Relaxed structures: AuInSSe

Hydrostatic pressure was applied to AuInSSe. The atoms and the lattice relaxed at each pressure.

AuInSSe (R3m), at 2 GPa, relaxed in PBE (VASP):
{"group": "R3m", "cell": {"a": 3.917, "c": 18.858}, "sites": [["Au", "3a", 0, 0, 0.4976], ["In", "3a", 0, 0, 0.0041], ["S", "3a", 0, 0, 0.7513], ["Se", "3a", 0, 0, 0.2471]]}

AuInSSe (R3m), at 4 GPa, relaxed in PBE (VASP):
{"group": "R3m", "cell": {"a": 3.888, "c": 18.71}, "sites": [["Au", "3a", 0, 0, 0.4973], ["In", "3a", 0, 0, 0.004], ["S", "3a", 0, 0, 0.7514], ["Se", "3a", 0, 0, 0.2472]]}

AuInSSe (R3m), at 6 GPa, relaxed in PBE (VASP):
{"group": "R3m", "cell": {"a": 3.863, "c": 18.574}, "sites": [["Au", "3a", 0, 0, 0.4971], ["In", "3a", 0, 0, 0.004], ["S", "3a", 0, 0, 0.7515], ["Se", "3a", 0, 0, 0.2473]]}
